Relaxed structures: TaNbAsP

A uniaxial stress strained TaNbAsP along [010]. Positive strain is tensile. Indices refer to the conventional cell of the ordered crystal (Imm2). The atoms and the rest of the lattice relaxed, so that the only stress is the imposed one.

TaNbAsP (Imm2), -0.8% uniaxial strain along [010], relaxed in r2SCAN (VASP):
{"group": "Imm2", "cell": {"a": 3.373, "b": 3.387, "c": 11.619}, "sites": [["As", "2b", 0, 0.5, 0.6668], ["Nb", "2b", 0, 0.5, 0.2548], ["P", "2a", 0, 0, 0.9175], ["Ta", "2a", 0, 0, 0.4956]]}

TaNbAsP (Imm2), -0.8% uniaxial strain along [010], relaxed in PBEsol (VASP):
{"group": "Imm2", "cell": {"a": 3.356, "b": 3.376, "c": 11.473}, "sites": [["As", "2b", 0, 0.5, 0.6673], ["Nb", "2b", 0, 0.5, 0.2546], ["P", "2a", 0, 0, 0.9176], ["Ta", "2a", 0, 0, 0.4952]]}

TaNbAsP (Imm2), +0.8% uniaxial strain along [010], relaxed in r2SCAN (VASP):
{"group": "Imm2", "cell": {"a": 3.355, "b": 3.442, "c": 11.553}, "sites": [["As", "2a", 0, 0, 0.6668], ["Nb", "2a", 0, 0, 0.2542], ["P", "2b", 0, 0.5, 0.918], ["Ta", "2b", 0, 0.5, 0.4958]]}

TaNbAsP (Imm2), +0.8% uniaxial strain along [010], relaxed in PBEsol (VASP):
{"group": "Imm2", "cell": {"a": 3.337, "b": 3.43, "c": 11.406}, "sites": [["As", "2a", 0, 0, 0.6673], ["Nb", "2a", 0, 0, 0.2539], ["P", "2b", 0, 0.5, 0.9182], ["Ta", "2b", 0, 0.5, 0.4954]]}

TaNbAsP (Imm2), +1.6% uniaxial strain along [010], relaxed in r2SCAN (VASP):
{"group": "Imm2", "cell": {"a": 3.346, "b": 3.469, "c": 11.52}, "sites": [["As", "2b", 0, 0.5, 0.6668], ["Nb", "2b", 0, 0.5, 0.2539], ["P", "2a", 0, 0, 0.9182], ["Ta", "2a", 0, 0, 0.4958]]}

TaNbAsP (Imm2), +1.6% uniaxial strain along [010], relaxed in PBEsol (VASP):
{"group": "Imm2", "cell": {"a": 3.327, "b": 3.458, "c": 11.373}, "sites": [["As", "2a", 0, 0, 0.6673], ["Nb", "2a", 0, 0, 0.2535], ["P", "2b", 0, 0.5, 0.9185], ["Ta", "2b", 0, 0.5, 0.4955]]}

TaNbAsP (Imm2), +1.6% uniaxial strain along [010], other dimensions held, relaxed in r2SCAN (VASP):
{"group": "Imm2", "cell": {"a": 3.364, "b": 3.469, "c": 11.585}, "sites": [["As", "2b", 0, 0.5, 0.6668], ["Nb", "2b", 0, 0.5, 0.2541], ["P", "2a", 0, 0, 0.918], ["Ta", "2a", 0, 0, 0.4958]]}

TaNbAsP (Imm2), +1.6% uniaxial strain along [010], other dimensions held, relaxed in PBEsol (VASP):
{"group": "Imm2", "cell": {"a": 3.346, "b": 3.458, "c": 11.439}, "sites": [["As", "2a", 0, 0, 0.6673], ["Nb", "2a", 0, 0, 0.2538], ["P", "2b", 0, 0.5, 0.9183], ["Ta", "2b", 0, 0.5, 0.4954]]}
